Relaxed structures: BaMnP2S8

Films of BaMnP2S8 were cut with (10-10) or (11-20) faces. Each has the bulk's composition, and bare surfaces. Indices refer to the conventional cell of the ordered crystal (P-3). The in-plane lattice was held at the bulk's, and all atoms relaxed.

BaMnP2S8 (P-3), spin-polarized, relaxed in PBEsol:
{"group": "P-3", "cell": {"a": 5.769, "c": 8.452}, "sites": [["Ba", "1a", 0, 0, 0], ["Mn", "1b", 0, 0, 0.5], ["P", "2d", "1/3", "2/3", 0.2733], ["S", "2d", "1/3", "2/3", 0.0362], ["S", "6g", 0.0136, 0.3261, 0.6633]]}

BaMnP2S8 (P-3), spin-polarized, relaxed in r2SCAN+rVV10:
{"group": "P-3", "cell": {"a": 5.841, "c": 8.536}, "sites": [["Ba", "1a", 0, 0, 0], ["Mn", "1b", 0, 0, 0.5], ["P", "2d", "1/3", "2/3", 0.2699], ["S", "2d", "1/3", "2/3", 0.036], ["S", "6g", 0.0068, 0.326, 0.6662]]}

The (10-10) surface of BaMnP2S8 (P-3), 10.0 Å film, spin-polarized, relaxed in r2SCAN:
24
Lattice="5.8815 0 0 0 8.6627 0 0 0 21.3265" pbc="T T F"
S 5.525 0.197 5.903
S 3.777 3 6.395
P 5.44 1.951 6.724
S 1.872 5.74 6.811
S 0.918 2.503 7.996
S 5.201 5.645 8.07
Mn 2.988 4.541 8.268
Ba 2.919 8.487 8.269
S 0.013 8.385 9.718
S 3.776 2.794 9.771
P 0.137 6.379 9.816
S 2.135 5.796 10.024
S 0.806 2.867 11.302
P 2.803 2.284 11.511
S 2.928 0.278 11.608
S 5.046 5.869 11.556
Ba 0.022 0.176 13.058
Mn 5.834 4.122 13.058
S 3.622 3.018 13.257
S 2.023 6.159 13.331
S 1.069 2.922 14.516
P 3.382 6.711 14.602
S 5.045 5.662 14.931
S 3.298 8.465 15.424

The (10-10) surface of BaMnP2S8 (P-3), 10.0 Å film, spin-polarized, relaxed in PBEsol:
24
Lattice="5.7688 0 0 0 8.4523 0 0 0 21.3265" pbc="T T F"
S 0.223 0.331 6.046
S 3.773 2.803 6.567
S 1.983 5.587 6.757
P 5.599 2.04 6.89
S 4.818 5.6 8.017
Mn 2.892 4.396 8.23
S 1.061 2.685 8.314
Ba 2.858 8.299 8.284
S 5.762 8.203 9.71
S 3.818 2.79 9.791
P 0.031 6.179 9.787
S 2.045 5.583 9.951
S 0.839 2.869 11.375
P 2.853 2.273 11.539
S 4.836 5.662 11.536
S 2.891 0.249 11.616
Ba 0.026 0.153 13.042
S 1.823 5.767 13.013
Mn 5.761 4.056 13.096
S 3.835 2.852 13.31
P 3.054 6.412 14.436
S 0.901 2.866 14.57
S 4.88 5.649 14.759
S 2.662 8.122 15.281

The (10-10) surface of BaMnP2S8 (P-3), 10.0 Å film, spin-polarized, relaxed in r2SCAN+rVV10:
24
Lattice="5.8412 0 0 0 8.5367 0 0 0 21.3265" pbc="T T F"
S 5.757 0.19 5.963
S 3.782 2.853 6.431
P 5.516 1.93 6.78
S 1.854 5.641 6.783
S 5.121 5.596 8.033
S 0.939 2.543 8.129
Ba 2.893 8.387 8.245
Mn 2.941 4.437 8.256
S 0.003 8.301 9.723
S 3.801 2.771 9.806
P 0.108 6.295 9.794
S 2.102 5.707 9.997
S 0.819 2.829 11.33
P 2.812 2.242 11.532
S 4.961 5.765 11.52
S 2.918 0.235 11.603
Ba 0.028 0.15 13.081
Mn 5.821 4.1 13.071
S 1.982 5.993 13.198
S 3.641 2.941 13.293
S 1.066 2.895 14.543
P 3.246 6.606 14.546
S 4.979 5.684 14.896
S 3.004 8.347 15.363

The (11-20) surface of BaMnP2S8 (P-3), 8.7 Å film, spin-polarized, relaxed in PBEsol:
36
Lattice="8.4523 0 0 0 9.9918 0 0 0 20.853" pbc="T T F"
S 5.296 0.123 6.353
S 5.586 3.474 6.562
S 5.622 6.485 6.82
S 0.312 8.305 7.063
P 6.089 1.548 7.415
S 8.103 1.693 7.507
Ba 8.21 4.842 7.742
Mn 4.564 5.006 7.803
P 2.048 8.183 7.924
S 2.642 6.302 8.304
S 2.868 3.339 8.365
S 2.831 9.946 8.523
S 5.575 1.58 9.497
S 5.633 8.422 9.469
S 5.654 4.836 9.679
P 2.249 3.284 10.338
S 8.218 6.745 10.346
Ba 0 0 10.427
Mn 4.226 0 10.427
S 0.235 3.247 10.507
P 6.204 6.708 10.515
S 2.798 5.156 11.175
S 2.82 1.569 11.384
S 2.877 8.412 11.356
S 5.621 0.046 12.33
S 5.811 3.69 12.549
S 5.585 6.652 12.488
P 6.405 1.809 12.929
Mn 3.888 4.986 13.05
Ba 0.242 5.15 13.111
S 0.349 8.299 13.346
P 2.363 8.444 13.438
S 8.14 1.687 13.79
S 2.83 3.507 14.033
S 2.866 6.518 14.291
S 3.156 9.869 14.5
